Relaxed structures: Al4S3Se3

A uniaxial stress strained Al4S3Se3 along [100]. Positive strain is tensile. Indices refer to the conventional cell of the ordered crystal (P2/m). On the hexagonal axes of the simpler crystal in which S and Se aren't told apart, [100] is of the type <10-10>. The atoms and the rest of the lattice relaxed, so that the only stress is the imposed one.

Al4S3Se3 (P2/m), -1.5% uniaxial strain along [100], relaxed in PBE+D3(BJ) (VASP):
{"group": "P2/m", "cell": {"a": 6.066, "b": 3.574, "c": 9.033, "beta": 91.22}, "sites": [["Al", "2m", 0.3411, 0, 0.1877], ["Al", "2n", 0.1712, 0.5, 0.808], ["S", "1e", 0.5, 0.5, 0], ["S", "2m", 0.3279, 0, 0.6876], ["Se", "1a", 0, 0, 0], ["Se", "2n", 0.1769, 0.5, 0.3307]]}

Al4S3Se3 (P2/m), -0.75% uniaxial strain along [100], relaxed in PBE+D3(BJ) (VASP):
{"group": "P2/m", "cell": {"a": 6.112, "b": 3.566, "c": 9.022, "beta": 90.95}, "sites": [["Al", "2m", 0.3418, 0, 0.1874], ["Al", "2n", 0.1705, 0.5, 0.8074], ["S", "1e", 0.5, 0.5, 0], ["S", "2m", 0.3294, 0, 0.6876], ["Se", "1a", 0, 0, 0], ["Se", "2n", 0.1759, 0.5, 0.3304]]}

Al4S3Se3 (P2/m), +0.75% uniaxial strain along [100], relaxed in PBE+D3(BJ) (VASP):
{"group": "P2/m", "cell": {"a": 6.204, "b": 3.55, "c": 9.0, "beta": 90.37}, "sites": [["Al", "2m", 0.3437, 0, 0.1869], ["Al", "2n", 0.1683, 0.5, 0.8063], ["S", "1e", 0.5, 0.5, 0], ["S", "2m", 0.3317, 0, 0.6878], ["Se", "1a", 0, 0, 0], ["Se", "2n", 0.1745, 0.5, 0.3299]]}

Al4S3Se3 (P2/m), +1.5% uniaxial strain along [100], relaxed in PBE+D3(BJ) (VASP):
{"group": "P2/m", "cell": {"a": 6.251, "b": 3.542, "c": 8.989, "beta": 90.06}, "sites": [["Al", "2m", 0.3449, 0, 0.1866], ["Al", "2n", 0.167, 0.5, 0.8056], ["S", "1e", 0.5, 0.5, 0], ["S", "2m", 0.3327, 0, 0.6878], ["Se", "1a", 0, 0, 0], ["Se", "2n", 0.174, 0.5, 0.3298]]}

Al4S3Se3 (P2/m), +1.5% uniaxial strain along [100], other dimensions held, relaxed in PBE+D3(BJ) (VASP):
{"group": "P2/m", "cell": {"a": 6.251, "b": 3.557, "c": 9.011, "beta": 90.67}, "sites": [["Al", "2m", 0.3462, 0, 0.1866], ["Al", "2n", 0.1657, 0.5, 0.8064], ["S", "1e", 0.5, 0.5, 0], ["S", "2m", 0.3288, 0, 0.6889], ["Se", "1a", 0, 0, 0], ["Se", "2n", 0.1776, 0.5, 0.3289]]}
